Relaxed structures from a DFT study of Gd on La's site in La2O3 (P-3m1)

They can include metastable forms and reference structures, such as a clean host or a free molecule. Learned potentials proposed many of the starting structures, and made any amorphous part.

A periodic cell (GdLa23O36, charge -2), relaxed in DD-RSH-CAM:
60
Lattice="7.8705 0 -6.1266 -3.9353 6.8161 -6.1266 3.9353 6.8161 6.1266" pbc="T T T"
O 1.946 5.705 -8.359
O 3.923 9.095 -8.356
O 5.905 5.701 -8.268
La 1.987 7.978 -7.685
La 3.914 4.625 -7.643
La 5.862 7.988 -7.628
O 3.839 6.909 -6.222
O 5.881 10.217 -6.161
O 5.986 3.357 -6.146
O 1.97 3.544 -6.094
O -0.024 6.823 -6.105
O 7.868 6.817 -6.085
O -3.864 6.863 -6.078
O 1.874 10.146 -6.1
Gd 7.882 2.199 -4.587
La 3.981 2.299 -4.64
La -1.974 5.694 -4.588
La 1.969 5.672 -4.586
La -0.024 9.073 -4.589
La 3.873 9.117 -4.638
La 5.91 12.496 -4.648
La 6.047 5.696 -4.534
La 7.843 8.971 -4.535
O 5.946 1.148 -4.008
O 7.926 4.359 -4.04
O 3.946 4.553 -3.978
O 5.761 7.984 -4.016
O 3.917 11.381 -4.002
O 7.869 11.374 -3.976
O -0.007 4.569 -3.932
O 1.949 7.94 -3.916
O -2.003 7.962 -3.925
O 0.007 2.262 -2.239
O 3.934 2.252 -2.228
O 3.946 9.097 -2.178
O 1.968 12.503 -2.221
O 5.806 5.562 -2.125
O 9.995 5.643 -2.128
O 1.945 5.664 -2.136
O 0.008 9.059 -2.148
O 7.839 9.24 -2.12
La 7.92 4.638 -1.61
La 5.993 7.859 -1.614
La 9.76 7.94 -1.602
La 3.931 11.36 -1.56
La 1.935 1.149 -1.541
La -0.027 4.476 -1.485
La 3.886 4.503 -1.514
La 2.007 7.94 -1.504
La 0.062 11.314 -1.512
O 1.907 3.244 -0.071
O 2.044 10.277 -0.074
O 3.95 6.8 -0.02
O 7.902 6.817 -0.037
La 5.859 5.683 1.486
La 3.992 9.131 1.472
La 1.885 5.755 1.589
O 2.073 8.05 2.092
O 5.937 7.957 2.097
O 3.926 4.516 2.155

A periodic cell (GdLa23O36, charge +1, net moment 1 μB), relaxed in DD-RSH-CAM:
60
Lattice="7.8705 0 -6.1266 -3.9353 6.8161 -6.1266 3.9353 6.8161 6.1266" pbc="T T T"
O 5.918 5.648 -8.298
O 1.926 5.695 -8.307
O 3.947 9.135 -8.333
La 3.893 4.589 -7.668
La 5.852 7.921 -7.672
La 2.016 7.976 -7.665
O 3.937 6.846 -6.203
O 1.984 10.209 -6.152
O 7.881 0.076 -6.107
O 1.982 3.431 -6.144
O 6.038 3.369 -6.092
O -0.029 6.816 -6.1
O 7.877 6.796 -6.096
O 5.893 10.215 -6.139
La 3.994 2.275 -4.62
La -1.904 5.625 -4.567
La 1.978 5.65 -4.6
La 5.955 5.692 -4.592
La -0.049 9.026 -4.629
La 3.908 9.088 -4.591
La 7.851 9.107 -4.622
La 5.822 12.49 -4.569
Gd 7.874 2.387 -4.517
O 6.01 1.151 -4
O 3.979 4.554 -3.98
O -2.096 7.922 -4.027
O 1.956 7.927 -3.963
O 5.89 7.963 -3.951
O 7.846 11.417 -3.99
O 0.02 4.503 -3.95
O 7.914 4.55 -3.916
O 3.894 11.363 -3.931
O 0.017 2.209 -2.191
O 3.979 2.279 -2.195
O 1.991 5.651 -2.164
O 5.929 5.704 -2.161
O -0.041 9.018 -2.212
O 3.909 9.081 -2.151
O 7.862 9.136 -2.178
O 9.908 5.727 -2.11
O 1.905 12.511 -2.139
La 2.036 1.176 -1.552
La -0.007 11.239 -1.569
La 0.023 4.483 -1.487
La 3.982 4.557 -1.537
La 7.903 4.568 -1.486
La 1.948 7.915 -1.531
La 5.897 7.981 -1.522
La 9.787 8.027 -1.548
La 3.901 11.359 -1.504
O 1.893 3.35 0
O 3.946 6.794 0.04
O 7.904 6.839 0.016
O 1.915 10.226 -0.024
La 1.987 5.698 1.541
La 5.866 5.68 1.535
La 3.953 9.051 1.526
O 3.923 4.486 2.16
O 1.946 7.97 2.169
O 5.95 7.959 2.156
